SrCa2Sb2 (P-3m1)

SrCa2Sb2 was modelled from SrCa2P2 (P-3m1) by replacing P by Sb.

How was it computed?
The geometry is from r2SCAN (VASP, 520 eV cutoff) under symmetry constraints. Single-point runs followed with the hybrid HSE06 (VASP).

Computing times, on virtual CPUs of a shared Intel Xeon server
Method | k-points | One run
r2SCAN (VASP) | 6×6×3 | not given
GLLB-SC (GPAW) | 6×6×3 | 2.2 min on 2 CPUs
rMGGAC (VASP) | 6×6×3 | not given
DD-RSH-CAM (VASP) | 3×3×2 | not given
HSE06 (VASP) | 3×3×2 | not given
One run is the wall time to compute the 5-atom cell from scratch, at fixed geometry with those k-points, plus any analysis of its bands, orbitals and charges, which differs between methods. One run of DD-RSH-CAM (VASP) leaves out the run for its permittivity.

Spin-orbit coupling is left out of the gap, though the crystal holds Sb. A mobility here is the drift mobility that phonons alone allow, with no impurities, defects or alloy disorder; a Hall mobility can be 0.6 to 2 times that. It is from the Boltzmann equation at the r2SCAN geometry, with bands fitted to a separate HSE06 run and spin–orbit coupling added. The phonons and couplings are PBEsol's, as the program for them takes no meta-GGA. The phonons are adjusted to match the speeds of sound and zone-centre vibrations of r2SCAN (VASP), and PBEsol's permittivity is lowered by a rule tuned to measured ones. In tests with r2SCAN the mobility was 0.7 to 1.2 times the highest measured one for the purest crystals (Si, Ge, GaAs and InP). Across 33 crystals this ratio was typically 1.3, as it was with PBEsol, and between 0.8 and 5 in four cases out of five. A change of under about 10% can be numerical. A review of the runs doubts the band gap from rMGGAC (VASP), as the run may have ended in a false, metastable or unconverged electronic or spin state.

Where are the atoms?
The crystal is trigonal (P-3m1). Its primitive cell in extended XYZ format, in Å:
5
Lattice="5.1408 0 0 -2.5704 4.4521 0 0 0 8.0119" pbc="T T T"
Sb 0 2.968 6.099
Sb 2.57 1.484 1.912
Ca 0 2.968 2.84
Ca 2.57 1.484 5.172
Sr 0 0 0

What is known of its stability?
At 0 K, r2SCAN finds no imaginary vibration at the zone centre.

What does the calculation predict?
Band gap (eV): r2SCAN gives 1.54, HSE06 gives 1.76
Formation energy (eV/atom): r2SCAN gives −1.247
Volume per atom (Å³): r2SCAN gives 36.67
Electron mobility at 300 K (mean over directions), in cm²/(V s): r2SCAN gives 43.3

In r2SCAN the gap is indirect; the valence edge is mainly Sb p and Ca d; the conduction edge is mainly Ca d and Sr d. GLLB-SC in the program GPAW disagrees on the band gap, giving 2.53 eV. PBEsol in the program Quantum ESPRESSO disagrees on the band gap, giving 1.07 eV.